Relaxed structures: Cu2ZnSiSe4

In Cu2ZnSiSe4, one Cu atom in 8 was replaced by Ni or Au. All runs used one cell of 32 atoms, in which the atoms and the lattice relaxed.

Ni substituting for Cu in Cu2ZnSiSe4 (Pmn21), 1 in 8, spin-polarized, relaxed in HSE06:
32
Lattice="-0.0072 6.8418 6.4991 0.0194 -6.8254 6.4821 7.7689 -0.0072 6.4978" pbc="T T T"
Zn 0.014 -2.381 3.291
Cu 1.961 1.193 3.253
Se 2.038 -1.125 4.067
Cu 1.933 -1.193 6.486
Cu 5.879 -1.202 6.493
Si 0.01 2.274 6.543
Zn 3.883 2.382 6.556
Se 1.845 -5.703 7.318
Se 1.85 1.125 7.305
Se 5.912 1.119 7.31
Se 0.05 4.438 7.298
Se 3.902 -2.186 7.491
Cu 1.967 1.198 9.723
Cu 5.801 1.187 9.731
Si 3.889 -2.26 9.788
Si 3.879 4.579 9.809
Se 2.03 -1.124 10.532
Se 5.742 -1.129 10.549
Se 3.904 -4.409 10.554
Se 3.884 2.426 10.568
Se 5.733 5.71 10.567
Se 0.009 2.204 10.739
Se 7.765 2.182 10.747
Ni 1.994 -1.151 12.944
Si 7.778 -4.566 13.033
Cu 5.83 -1.178 12.973
Zn 3.877 2.398 13.053
Se 7.762 -2.413 13.796
Se 5.921 1.145 13.804
Se 3.877 -2.194 13.991
Cu 5.818 1.198 16.224
Zn 7.763 -2.393 16.278

Ni substituting for Cu in Cu2ZnSiSe4 (Pmn21), 1 in 8, spin-polarized, relaxed in PBEsol:
32
Lattice="-0.0096 6.7155 6.4185 0.0139 -6.7104 6.4132 7.6624 -0.011 6.4185" pbc="T T T"
Cu 1.933 1.163 3.193
Zn 0.013 -2.331 3.252
Se 1.986 -1.077 4.049
Se 0.002 2.137 4.154
Cu 1.905 -1.181 6.416
Cu 5.813 -1.186 6.423
Si 0.017 -4.488 6.465
Si 0.007 2.238 6.466
Zn 3.826 2.336 6.469
Se 1.842 -5.683 7.249
Se 1.85 1.072 7.243
Se 5.807 1.071 7.247
Se 0.081 4.434 7.21
Se 3.855 -2.144 7.359
Cu 1.934 1.164 9.604
Cu 5.729 1.158 9.612
Zn 0.007 -2.325 9.674
Si 3.824 -2.227 9.679
Si 3.823 4.485 9.684
Se 3.845 -4.396 10.431
Se 3.829 2.314 10.438
Se 1.981 -1.066 10.471
Se 5.686 -1.086 10.45
Se 5.678 5.63 10.467
Se 0.002 2.137 10.571
Cu 5.72 -1.173 12.822
Ni 1.929 -1.142 12.792
Zn 3.805 2.314 12.892
Se 7.64 -2.32 13.636
Se 5.81 1.081 13.666
Se 3.77 -2.122 13.77
Cu 5.732 1.155 16.029

Ni substituting for Cu in Cu2ZnSiSe4 (Pmn21), 1 in 8, spin-polarized, relaxed in r2SCAN:
32
Lattice="-0.0102 6.779 6.4687 0.0255 -6.7606 6.4494 7.7237 -0.0113 6.4682" pbc="T T T"
Cu 1.948 1.175 3.231
Zn 0.02 -2.345 3.268
Se 2.018 -1.101 4.067
Cu 1.926 -1.18 6.457
Cu 5.85 -1.193 6.464
Si 0.015 2.258 6.508
Zn 3.861 2.348 6.52
Se 1.847 -5.678 7.297
Se 1.853 1.1 7.287
Se 5.865 1.091 7.293
Se 0.066 4.444 7.255
Se 3.884 -2.165 7.433
Si 3.865 -2.244 9.742
Cu 1.954 1.179 9.676
Cu 5.771 1.169 9.683
Si 3.857 4.533 9.763
Se 3.887 -4.404 10.503
Se 2.007 -1.098 10.511
Se 5.725 -1.107 10.513
Se 3.862 2.368 10.517
Se 5.712 5.669 10.537
Se 0.011 2.181 10.664
Se 7.722 2.153 10.673
Cu 5.781 -1.164 12.908
Ni 1.99 -1.13 12.881
Si 7.738 -4.523 12.969
Zn 3.851 2.357 12.986
Se 7.711 -2.357 13.728
Se 5.876 1.122 13.755
Se 3.841 -2.165 13.899
Cu 5.789 1.18 16.143
Zn 7.723 -2.359 16.195

Au substituting for Cu in Cu2ZnSiSe4 (Pmn21), 1 in 8, relaxed in HSE06:
32
Lattice="0.0012 6.8697 6.5195 -0.0061 -6.8742 6.5242 7.7873 0.002 6.5188" pbc="T T T"
Cu 1.971 1.209 3.303
Zn -0.002 -2.426 3.38
Se 2.045 -1.14 4.078
Cu 1.928 -1.204 6.509
Cu 5.859 -1.171 6.502
Si -0.002 -4.59 6.59
Zn 3.9 2.392 6.581
Se 1.851 1.135 7.318
Se 5.947 1.132 7.345
Se 1.86 -5.653 7.4
Se 3.905 -2.197 7.507
Cu 1.976 1.268 9.734
Si 3.905 -2.276 9.803
Cu 5.83 1.192 9.77
Si 3.91 4.585 9.864
Se 2.021 -1.11 10.415
Se 3.9 -4.417 10.61
Se 5.739 -1.132 10.599
Se 3.906 2.431 10.623
Se 5.759 5.74 10.608
Se -0.001 2.176 10.811
Se 7.78 2.209 10.805
Au 1.881 -1.222 12.915
Cu 5.853 -1.188 13.02
Si 7.764 2.254 13.106
Zn 3.905 2.409 13.106
Se 7.773 -2.429 13.843
Se 5.917 1.107 13.866
Se 7.689 4.37 13.935
Se 3.963 -2.258 14.104
Zn 7.753 -2.425 16.331
Cu 5.816 1.189 16.295

Au substituting for Cu in Cu2ZnSiSe4 (Pmn21), 1 in 8, relaxed in PBEsol:
32
Lattice="0.0025 6.7471 6.444 -0.0074 -6.755 6.4522 7.721 0.0018 6.4451" pbc="T T T"
Cu 1.956 1.192 3.267
Zn -0.002 -2.368 3.354
Se 2.007 -1.086 4.057
Cu 1.908 -1.175 6.433
Cu 5.796 -1.148 6.426
Si 0.003 -4.51 6.518
Zn 3.873 2.33 6.501
Se 1.868 -5.577 7.347
Se 1.859 1.091 7.256
Se 5.879 1.082 7.289
Se 3.864 -2.137 7.377
Cu 1.958 1.248 9.618
Si 3.874 -2.241 9.688
Cu 5.784 1.17 9.66
Si 3.881 4.499 9.755
Se 1.981 -1.062 10.297
Se 3.872 -4.402 10.489
Se 5.71 -1.081 10.508
Se 3.875 2.324 10.5
Se 5.737 5.669 10.511
Se 0.002 2.113 10.646
Se 7.715 2.15 10.639
Au 1.86 -1.233 12.766
Cu 5.804 -1.167 12.873
Si 7.695 2.218 12.957
Zn 3.873 2.35 12.955
Se 7.709 -2.328 13.679
Se 5.844 1.058 13.736
Se 7.596 4.343 13.79
Se 3.941 -2.209 13.909
Zn 7.684 -2.373 16.138
Cu 5.773 1.163 16.11

Au substituting for Cu in Cu2ZnSiSe4 (Pmn21), 1 in 8, relaxed in r2SCAN:
32
Lattice="0.0012 6.806 6.4904 -0.0103 -6.8159 6.5007 7.7496 0.0017 6.49" pbc="T T T"
Cu 1.963 1.2 3.285
Zn 0.003 -2.392 3.387
Se 2.028 -1.109 4.081
Cu 1.916 -1.185 6.482
Cu 5.821 -1.152 6.474
Zn 3.889 2.366 6.55
Si 0.003 -4.551 6.569
Se 1.858 1.116 7.299
Se 5.909 1.109 7.332
Se 1.862 -5.62 7.391
Se 3.882 -2.173 7.449
Cu 5.807 1.176 9.728
Cu 1.966 1.264 9.685
Si 3.893 -2.262 9.754
Si 3.897 4.54 9.823
Se 2.002 -1.081 10.349
Se 3.883 -4.412 10.568
Se 5.722 -1.106 10.577
Se 3.89 2.374 10.579
Se 5.75 5.703 10.581
Se 0 2.144 10.749
Se 7.744 2.183 10.738
Au 1.823 -1.265 12.815
Cu 5.815 -1.182 12.969
Zn 3.882 2.367 13.05
Si 7.722 2.232 13.051
Se 7.733 -2.376 13.781
Se 5.874 1.075 13.826
Se 7.621 4.347 13.9
Se 3.937 -2.231 14.035
Cu 5.791 1.168 16.227
Zn 7.712 -2.398 16.255

Au substituting for Cu in Cu2ZnSiSe4 (Pmn21), 1 in 8, relaxed in r2SCAN+D3(BJ)-ATM:
32
Lattice="0.0015 6.7751 6.4666 -0.0109 -6.7849 6.4768 7.7123 0.0023 6.466" pbc="T T T"
Cu 1.955 1.193 3.274
Zn 0.003 -2.38 3.378
Se 2.016 -1.101 4.068
Cu 5.796 -1.147 6.447
Si 0.002 -4.532 6.545
Cu 1.904 -1.181 6.457
Zn 3.871 2.355 6.526
Se 1.853 1.108 7.272
Se 5.879 1.102 7.306
Se 1.856 -5.596 7.367
Se 3.863 -2.163 7.419
Cu 1.958 1.261 9.646
Si 3.875 -2.252 9.717
Cu 5.779 1.172 9.69
Si 3.879 4.52 9.788
Se 1.989 -1.073 10.306
Se 3.865 -4.394 10.532
Se 5.697 -1.098 10.538
Se 3.872 2.36 10.543
Se 5.725 5.681 10.542
Se 0.001 2.132 10.709
Se 7.707 2.174 10.698
Au 1.807 -1.25 12.765
Cu 5.782 -1.178 12.918
Si 7.685 2.222 13.003
Zn 3.866 2.355 13.002
Se 7.694 -2.363 13.731
Se 5.845 1.067 13.776
Se 7.583 4.329 13.854
Se 3.913 -2.22 13.982
Zn 7.674 -2.385 16.195
Cu 5.762 1.163 16.165
